Relaxed structures: Nb2Pd

In Nb2Pd, one Pd atom in 8 was replaced by Li, Cu or Ag. All runs used one cell of 24 atoms, in which the atoms and the lattice relaxed.

Nb2Pd (P4/nmm), relaxed in r2SCAN+D3(BJ)-ATM:
{"group": "P4/nmm", "origin": 2, "cell": {"a": 3.295, "c": 9.306}, "sites": [["Nb", "2c", 0.25, 0.25, 0.0845], ["Nb", "2c", 0.25, 0.25, 0.7341], ["Pd", "2c", 0.25, 0.25, 0.4152]]}

Li substituting for Pd in Nb2Pd (P4/nmm), 1 in 8, relaxed in r2SCAN:
{"group": "I4mm", "cell": {"a": 6.588, "c": 18.72}, "sites": [["Li", "2a", 0, 0, 0.2178], ["Nb", "2a", 0, 0, 0.0457], ["Nb", "2a", 0, 0, 0.3715], ["Nb", "2a", 0, 0, 0.543], ["Nb", "2a", 0, 0, 0.8647], ["Nb", "4b", 0, 0.5, 0.0414], ["Nb", "4b", 0, 0.5, 0.3659], ["Nb", "8c", 0.2491, 0.2491, 0.9576], ["Nb", "8c", 0.2495, 0.2495, 0.6318], ["Pd", "2a", 0, 0, 0.7101], ["Pd", "4b", 0, 0.5, 0.2062], ["Pd", "8c", 0.241, 0.241, 0.2906]]}

Li substituting for Pd in Nb2Pd (P4/nmm), 1 in 8, relaxed in PBEsol:
{"group": "I4mm", "cell": {"a": 6.539, "c": 18.53}, "sites": [["Li", "2a", 0, 0, 0.2173], ["Nb", "2a", 0, 0, 0.0451], ["Nb", "2a", 0, 0, 0.3718], ["Nb", "2a", 0, 0, 0.5434], ["Nb", "2a", 0, 0, 0.8645], ["Nb", "4b", 0, 0.5, 0.0414], ["Nb", "4b", 0, 0.5, 0.3659], ["Nb", "8c", 0.2491, 0.2491, 0.9576], ["Nb", "8c", 0.2497, 0.2497, 0.632], ["Pd", "2a", 0, 0, 0.7104], ["Pd", "4b", 0, 0.5, 0.2064], ["Pd", "8c", 0.2403, 0.2403, 0.2904]]}

Li substituting for Pd in Nb2Pd (P4/nmm), 1 in 8, relaxed in r2SCAN+D3(BJ)-ATM:
{"group": "I4mm", "cell": {"a": 6.566, "c": 18.656}, "sites": [["Li", "2a", 0, 0, 0.2176], ["Nb", "2a", 0, 0, 0.0458], ["Nb", "2a", 0, 0, 0.3715], ["Nb", "2a", 0, 0, 0.5432], ["Nb", "2a", 0, 0, 0.8646], ["Nb", "4b", 0, 0.5, 0.0414], ["Nb", "4b", 0, 0.5, 0.3659], ["Nb", "8c", 0.2491, 0.2491, 0.9576], ["Nb", "8c", 0.2497, 0.2497, 0.6319], ["Pd", "2a", 0, 0, 0.7104], ["Pd", "4b", 0, 0.5, 0.2063], ["Pd", "8c", 0.2405, 0.2405, 0.2904]]}

Cu substituting for Pd in Nb2Pd (P4/nmm), 1 in 8, relaxed in r2SCAN:
{"group": "I4mm", "cell": {"a": 6.598, "c": 18.612}, "sites": [["Cu", "2a", 0, 0, 0.2098], ["Nb", "2a", 0, 0, 0.0455], ["Nb", "2a", 0, 0, 0.3687], ["Nb", "2a", 0, 0, 0.5428], ["Nb", "2a", 0, 0, 0.8654], ["Nb", "4b", 0, 0.5, 0.0421], ["Nb", "4b", 0, 0.5, 0.3666], ["Nb", "8c", 0.2495, 0.2495, 0.9578], ["Nb", "8c", 0.2499, 0.2499, 0.1333], ["Pd", "2a", 0, 0, 0.7101], ["Pd", "4b", 0, 0.5, 0.2072], ["Pd", "8c", 0.2411, 0.2411, 0.2904]]}

Cu substituting for Pd in Nb2Pd (P4/nmm), 1 in 8, relaxed in PBEsol:
{"group": "I4mm", "cell": {"a": 6.55, "c": 18.427}, "sites": [["Cu", "2a", 0, 0, 0.2098], ["Nb", "2a", 0, 0, 0.0451], ["Nb", "2a", 0, 0, 0.369], ["Nb", "2a", 0, 0, 0.5429], ["Nb", "2a", 0, 0, 0.8652], ["Nb", "4b", 0, 0.5, 0.0421], ["Nb", "4b", 0, 0.5, 0.3665], ["Nb", "8c", 0.2495, 0.2495, 0.9579], ["Nb", "8c", 0.2498, 0.2498, 0.1334], ["Pd", "2a", 0, 0, 0.7104], ["Pd", "4b", 0, 0.5, 0.2075], ["Pd", "8c", 0.241, 0.241, 0.2901]]}

Cu substituting for Pd in Nb2Pd (P4/nmm), 1 in 8, relaxed in r2SCAN+D3(BJ)-ATM:
{"group": "I4mm", "cell": {"a": 6.577, "c": 18.554}, "sites": [["Cu", "2a", 0, 0, 0.2098], ["Nb", "2a", 0, 0, 0.0456], ["Nb", "2a", 0, 0, 0.3687], ["Nb", "2a", 0, 0, 0.5428], ["Nb", "2a", 0, 0, 0.8653], ["Nb", "4b", 0, 0.5, 0.042], ["Nb", "4b", 0, 0.5, 0.3666], ["Nb", "8c", 0.2494, 0.2494, 0.9578], ["Nb", "8c", 0.2498, 0.2498, 0.1334], ["Pd", "2a", 0, 0, 0.7103], ["Pd", "4b", 0, 0.5, 0.2073], ["Pd", "8c", 0.241, 0.241, 0.2902]]}

Ag substituting for Pd in Nb2Pd (P4/nmm), 1 in 8, relaxed in r2SCAN:
{"group": "I4mm", "cell": {"a": 6.611, "c": 18.769}, "sites": [["Ag", "2a", 0, 0, 0.2125], ["Nb", "2a", 0, 0, 0.044], ["Nb", "2a", 0, 0, 0.3689], ["Nb", "2a", 0, 0, 0.5418], ["Nb", "2a", 0, 0, 0.8672], ["Nb", "4b", 0, 0.5, 0.0418], ["Nb", "4b", 0, 0.5, 0.367], ["Nb", "8c", 0.2468, 0.2468, 0.6311], ["Nb", "8c", 0.2495, 0.2495, 0.9578], ["Pd", "2a", 0, 0, 0.7081], ["Pd", "4b", 0, 0.5, 0.2066], ["Pd", "8c", 0.2497, 0.2497, 0.7928]]}

Ag substituting for Pd in Nb2Pd (P4/nmm), 1 in 8, relaxed in PBEsol:
{"group": "I4mm", "cell": {"a": 6.565, "c": 18.563}, "sites": [["Ag", "2a", 0, 0, 0.2122], ["Nb", "2a", 0, 0, 0.0438], ["Nb", "2a", 0, 0, 0.3689], ["Nb", "2a", 0, 0, 0.5419], ["Nb", "2a", 0, 0, 0.867], ["Nb", "4b", 0, 0.5, 0.0419], ["Nb", "4b", 0, 0.5, 0.3668], ["Nb", "8c", 0.2469, 0.2469, 0.6314], ["Nb", "8c", 0.2495, 0.2495, 0.9578], ["Pd", "2a", 0, 0, 0.7085], ["Pd", "4b", 0, 0.5, 0.207], ["Pd", "8c", 0.25, 0.25, 0.2924]]}

Ag substituting for Pd in Nb2Pd (P4/nmm), 1 in 8, relaxed in r2SCAN+D3(BJ)-ATM:
{"group": "I4mm", "cell": {"a": 6.592, "c": 18.703}, "sites": [["Ag", "2a", 0, 0, 0.2125], ["Nb", "2a", 0, 0, 0.0441], ["Nb", "2a", 0, 0, 0.3689], ["Nb", "2a", 0, 0, 0.5419], ["Nb", "2a", 0, 0, 0.867], ["Nb", "4b", 0, 0.5, 0.0418], ["Nb", "4b", 0, 0.5, 0.3669], ["Nb", "8c", 0.2468, 0.2468, 0.6312], ["Nb", "8c", 0.2495, 0.2495, 0.9578], ["Pd", "2a", 0, 0, 0.7083], ["Pd", "4b", 0, 0.5, 0.2067], ["Pd", "8c", 0.2498, 0.2498, 0.7926]]}
